Relaxed structures: La2YPt2

One point defect at a time was put into La2YPt2: Y-on-La antisite; La interstitial; O interstitial. The perfect cell has 30 atoms. Its lattice was held, and the atoms relaxed.

La2YPt2 (P4/mbm), relaxed in r2SCAN:
{"group": "P4/mbm", "cell": {"a": 7.948, "c": 4.143}, "sites": [["La", "4g", 0.1639, 0.6639, 0], ["Pt", "4h", 0.1397, 0.3603, 0.5], ["Y", "2b", 0, 0, 0.5]]}

La2YPt2 (P4/mbm), relaxed in PBEsol:
{"group": "P4/mbm", "cell": {"a": 7.833, "c": 4.085}, "sites": [["La", "4g", 0.1651, 0.6651, 0], ["Pt", "4h", 0.1364, 0.3636, 0.5], ["Y", "2b", 0, 0, 0.5]]}

A neutral Y-on-La antisite in La2YPt2 (P4/mbm), 30-atom cell, relaxed in r2SCAN:
{"group": "Amm2", "cell": {"a": 12.429, "b": 11.24, "c": 11.24}, "sites": [["La", "2a", 0, 0, 0.3391], ["La", "4c", 0.3314, 0, 0.3372], ["La", "4c", 0.3323, 0, 0.6637], ["La", "4d", 0, 0.163, 0.9986], ["La", "8f", 0.3324, 0.1636, 0.9999], ["Pt", "2b", 0.5, 0, 0.1418], ["Pt", "2b", 0.5, 0, 0.8599], ["Pt", "4c", 0.1626, 0, 0.8542], ["Pt", "4c", 0.1662, 0, 0.1406], ["Pt", "4e", 0.5, 0.1406, 0.5008], ["Pt", "8f", 0.1629, 0.1382, 0.5028], ["Y", "2a", 0, 0, 0.6632], ["Y", "4e", 0.5, 0.2494, 0.2504], ["Y", "8f", 0.1644, 0.2481, 0.7485]]}

A neutral Y-on-La antisite in La2YPt2 (P4/mbm), 30-atom cell, relaxed in PBEsol:
{"group": "Amm2", "cell": {"a": 12.256, "b": 11.078, "c": 11.078}, "sites": [["La", "2a", 0, 0, 0.3368], ["La", "4c", 0.3314, 0, 0.336], ["La", "4c", 0.3323, 0, 0.6651], ["La", "4d", 0, 0.1644, 0.9987], ["La", "8f", 0.3325, 0.1649, 0], ["Pt", "2b", 0.5, 0, 0.138], ["Pt", "2b", 0.5, 0, 0.8638], ["Pt", "4c", 0.1629, 0, 0.8589], ["Pt", "4c", 0.1664, 0, 0.136], ["Pt", "4e", 0.5, 0.1368, 0.5007], ["Pt", "8f", 0.1632, 0.1351, 0.5026], ["Y", "2a", 0, 0, 0.664], ["Y", "4e", 0.5, 0.2494, 0.2505], ["Y", "8f", 0.1645, 0.2482, 0.7488]]}

A neutral La interstitial in La2YPt2 (P4/mbm), 30-atom cell, relaxed in r2SCAN:
31
Lattice="7.9481 0 0 0 7.9481 0 0 0 12.4288" pbc="T T T"
La 2.935 1.328 0
La 6.641 2.791 0
La 1.368 5.013 0
La 5.157 6.602 0
La 0.234 7.869 0
Pt 5.22 1.133 2.092
Pt 1.156 2.709 2.071
Y 4.022 3.98 2.064
Pt 6.842 5.189 2.067
Pt 2.759 6.803 2.062
Y 7.918 7.94 2.773
La 2.843 1.346 4.138
La 1.395 5.123 4.144
La 6.637 2.837 4.154
La 5.131 6.586 4.16
Y 0.011 0.01 6.214
Pt 5.151 1.163 6.214
Pt 1.192 2.829 6.214
Y 4.006 3.953 6.214
Pt 6.832 5.141 6.214
Pt 2.841 6.801 6.214
La 2.843 1.346 8.291
La 6.637 2.837 8.274
La 1.395 5.123 8.285
La 5.131 6.586 8.269
Y 7.918 7.94 9.656
Pt 5.22 1.133 10.337
Pt 1.156 2.709 10.358
Y 4.022 3.98 10.365
Pt 6.842 5.189 10.362
Pt 2.759 6.803 10.367

A neutral La interstitial in La2YPt2 (P4/mbm), 30-atom cell, relaxed in PBEsol:
31
Lattice="7.8331 0 0 0 7.8331 0 0 0 12.2561" pbc="T T T"
La 2.862 1.322 0
La 6.538 2.766 0
La 1.359 4.987 0
La 5.082 6.501 0
La 0.144 7.8 0
Pt 1.099 2.706 2.041
Y 3.96 3.917 2.031
Pt 6.791 5.088 2.04
Pt 2.751 6.754 2.033
Pt 5.128 1.066 2.052
Y 7.829 7.82 2.764
La 2.798 1.331 4.088
La 6.529 2.774 4.099
La 1.377 5.051 4.09
La 5.077 6.482 4.102
Pt 5.056 1.096 6.128
Pt 1.134 2.8 6.128
Y 3.946 3.9 6.128
Pt 6.77 5.03 6.128
Pt 2.826 6.731 6.128
Y 0.022 7.829 6.128
La 2.798 1.331 8.168
La 6.529 2.774 8.157
La 1.377 5.051 8.166
La 5.077 6.482 8.154
Y 7.829 7.82 9.492
Pt 5.128 1.066 10.204
Pt 1.099 2.706 10.215
Y 3.96 3.917 10.225
Pt 6.791 5.088 10.216
Pt 2.751 6.754 10.223

A neutral O interstitial in La2YPt2 (P4/mbm), 30-atom cell, relaxed in r2SCAN:
31
Lattice="7.9481 0 0 0 7.9481 0 0 0 12.4288" pbc="T T T"
La 2.599 1.197 0
La 6.771 2.559 0
La 1.241 5.372 0
La 5.412 6.727 0
O 0.04 7.932 0
Y 4.006 3.962 2
Pt 5.075 1.107 2.083
Pt 1.153 2.896 2.083
Pt 6.861 5.029 2.084
Pt 2.942 6.816 2.084
Y 0.031 7.938 2.153
La 2.708 1.312 4.148
La 6.658 2.665 4.148
La 1.356 5.262 4.147
La 5.305 6.614 4.148
Pt 5.103 1.103 6.214
Pt 1.147 2.867 6.214
Y 4.006 3.963 6.214
Pt 6.866 5.059 6.214
Pt 2.911 6.822 6.214
Y 0.033 7.937 6.214
La 2.708 1.312 8.281
La 6.658 2.665 8.281
La 1.356 5.262 8.281
La 5.305 6.614 8.281
Pt 5.075 1.107 10.346
Pt 1.153 2.896 10.345
Pt 6.861 5.029 10.345
Pt 2.942 6.816 10.345
Y 0.031 7.938 10.276
Y 4.006 3.962 10.429

A neutral O interstitial in La2YPt2 (P4/mbm), 30-atom cell, relaxed in PBEsol:
31
Lattice="7.8331 0 0 0 7.8331 0 0 0 12.2561" pbc="T T T"
La 2.559 1.193 0
La 6.661 2.516 0
La 1.237 5.296 0
La 5.338 6.617 0
O 0.034 7.821 0
Y 3.949 3.905 1.98
Pt 4.981 1.072 2.058
Pt 1.115 2.873 2.058
Pt 6.782 4.938 2.058
Pt 2.917 6.739 2.059
Y 0.032 7.822 2.14
La 2.669 1.303 4.095
La 6.551 2.626 4.095
La 1.346 5.185 4.095
La 5.229 6.508 4.095
Pt 5.013 1.061 6.128
Pt 1.105 2.841 6.128
Y 3.949 3.905 6.128
Pt 6.793 4.97 6.128
Pt 2.885 6.75 6.128
Y 0.032 7.822 6.128
La 2.669 1.303 8.161
La 6.551 2.626 8.161
La 1.346 5.185 8.161
La 5.229 6.508 8.161
Y 0.032 7.822 10.116
Pt 4.981 1.072 10.198
Pt 1.115 2.873 10.198
Pt 6.782 4.938 10.198
Pt 2.917 6.739 10.198
Y 3.949 3.905 10.276
